Computed properties of Co2Pd3 (C2/m)

This crystal was built from Fe2Ni3 (C2/m) by replacing Fe by Co, then replacing Ni by Pd.

We optimised the atoms and lattice with plane-wave PBEsol in our DFT code, keeping the symmetry. We then ran r2SCAN (VASP) on the result. For comparison we relaxed it with the machine-learned potential MACE-MPA-0.

Computing times, on virtual CPUs of a shared AMD EPYC server
Method | k-points | One run
PBEsol (our DFT code) | 13×13×10 | 91 s on 2 CPUs
r2SCAN (VASP) | 13×13×10 | not given
MACE-MPA-0 | n/a | under 1 s on 1 CPU
PBEsol+DMFT (w2dynamics) | 10×10×10 | not given
One run is the wall time to compute the 5-atom cell from scratch, at fixed geometry with those k-points, plus any analysis of its bands, orbitals and charges, which differs between methods. DMFT's k-points and times are for primitive cells, which can have fewer atoms, and one run covers its bands and all the iterations of its loop.

The density of states is a broadened average over interpolated bands, and can be 20% or more from the value at the Fermi level itself. Bulk Co2Pd3 was computed with parallel spins. At its relaxed geometry under PBEsol, the lower of two antiparallel starts ends about 105 meV per magnetic atom higher, and no other order was tried.

Property | PBEsol | MACE-MPA-0 | r2SCAN
Formation energy (eV/atom) | 0.065 | 0.049 | n/a
Spin moment per atom (μB) | 0.96 | n/a | 0.99
Volume per atom (Å³) | 13.13 | 13.88 | n/a
Bulk modulus (GPa) | n/a | 174 | n/a
Density of states at E_F (states/eV per atom) | 1.05 | n/a | 0.77
Highest phonon at Γ (cm⁻¹) | 239 | 202 | n/a

It has no band gap in PBEsol, and the states at the Fermi level are mainly Co d and Pd d. The hybrid HSE06 in our DFT code has no result, as it relaxes the parent to another structure. Dynamical mean-field theory (PBEsol+DMFT in w2dynamics; U = 7.3 eV and J = 0.88 eV on Co d; U = 5.1 eV and J = 0.7 eV on Pd d) describes the paramagnet at 600 K. Such results depend on U and J. The paramagnet is a bad metal, in which d electrons of Co scatter too strongly to form quasiparticles, so it has no mass enhancement. It has unscreened d moments of up to 1.8 μB.

At 0 K, PBEsol finds no imaginary vibration at the zone centre. In PBEsol it is unstable against its elements.

The crystal is monoclinic (C2/m). Its primitive cell in JSON:
{"lattice_angstrom": [[4.2071, -1.8585, 0.0058], [4.2071, 1.8585, 0.0058], [-4.1903, 0.0, 4.1914]], "species": ["Co", "Co", "Pd", "Pd", "Pd"], "fractional": [[0.3914, 0.3914, 0.1921], [0.6086, 0.6086, 0.8079], [0.0, 0.0, 0.0], [0.1985, 0.1985, 0.6075], [0.8015, 0.8015, 0.3925]]}